Relaxed structures: MgSiN2

In MgSiN2, one N atom in 16 (site 1 of 2) was replaced by C or O. All runs used one cell of 32 atoms, in which the atoms and the lattice relaxed.

C substituting for N (site 1 of 2) in MgSiN2 (Pna21), 1 in 16, spin-polarized, relaxed in LDA (VASP):
32
Lattice="0.0004 -4.9584 -5.3101 0.0218 -4.9495 5.3016 -6.424 -4.9397 -0.0174" pbc="T T T"
N -5.412 -10.365 -3.256
Mg -5.637 -7.485 -3.097
Si -2.44 -7.417 -3.086
N -2.607 -5.683 -2.958
N -3.847 -8.18 -2.421
Si -4.011 -9.906 -2.299
Mg -0.782 -5.045 -2.208
C -0.981 -7.828 -2.081
N -0.993 -2.921 -2.07
N -4.194 -10.338 -0.608
N -4.206 -5.392 -0.598
Mg -4.015 -12.431 -0.472
Mg -3.964 -7.485 -0.486
Si -0.809 -2.478 -0.379
Si -0.795 -7.436 -0.314
N -0.611 -0.746 -0.266
N -0.607 -5.696 -0.242
N -5.79 -8.165 0.215
N -5.787 -13.124 0.306
Si -5.592 -9.889 0.349
Mg -2.403 -9.959 0.416
Mg -2.427 -4.998 0.447
Si -5.612 -4.942 0.368
N -2.25 -2.901 0.531
N -2.216 -7.872 0.614
N -5.387 -10.346 2.036
Mg -5.574 -7.504 2.143
Si -2.388 -7.428 2.294
N -2.574 -5.69 2.387
N -3.811 -8.167 2.924
Si -3.998 -9.89 3.014
Mg -0.732 -5.06 3.079

O substituting for N (site 1 of 2) in MgSiN2 (Pna21), 1 in 16, relaxed in LDA (VASP):
32
Lattice="-0.0038 -4.9822 -5.2611 -0.0027 -4.9917 5.2701 -6.4453 -4.9911 0.0038" pbc="T T T"
N -5.446 -10.41 -3.197
Mg -5.633 -7.553 -3.051
Si -2.451 -7.469 -3.048
N -2.589 -5.753 -2.877
N -3.816 -8.246 -2.358
Si -4.034 -9.977 -2.25
Mg -0.785 -5.015 -2.186
N -0.997 -2.928 -2.061
O -1.051 -7.959 -2.008
N -4.234 -10.412 -0.564
N -4.219 -5.44 -0.567
Mg -4.041 -12.509 -0.46
Mg -4.014 -7.536 -0.432
Si -0.804 -2.479 -0.373
Si -0.803 -7.465 -0.298
N -0.631 -5.744 -0.255
N -0.609 -0.75 -0.264
N -5.827 -13.229 0.279
N -5.829 -8.24 0.256
Si -5.644 -9.971 0.385
Mg -2.434 -10.038 0.447
Si -5.627 -4.99 0.375
Mg -2.439 -5.028 0.46
N -2.238 -2.925 0.543
N -2.227 -7.938 0.58
N -5.437 -10.453 2.062
Mg -5.65 -7.531 2.187
Si -2.425 -7.492 2.274
N -2.617 -5.766 2.379
N -3.845 -8.264 2.887
Si -4.036 -9.991 3.015
Mg -0.79 -5.108 3.057
